Relaxed structures: BaSnO3

In BaSnO3, one Sn atom in 7 was replaced by Nb or Sb. All runs used one cell of 35 atoms, in which the atoms and the lattice relaxed.

Sb substituting for Sn in BaSnO3 (Pm-3m), 1 in 7, relaxed in PBEsol (VASP):
{"group": "R-3", "cell": {"a": 15.536, "c": 7.192}, "sites": [["Ba", "3b", 0, 0, 0.5], ["Ba", "18f", 0.0479, 0.2394, 0.1674], ["O", "9d", 0, 0.5, 0.5], ["O", "18f", 0.0239, 0.1168, 0.8368], ["O", "18f", 0.0248, 0.6189, 0.8334], ["O", "18f", 0.0705, 0.8575, 0.5006], ["Sb", "3a", 0, 0, 0], ["Sn", "18f", 0.048, 0.2385, 0.6661]]}
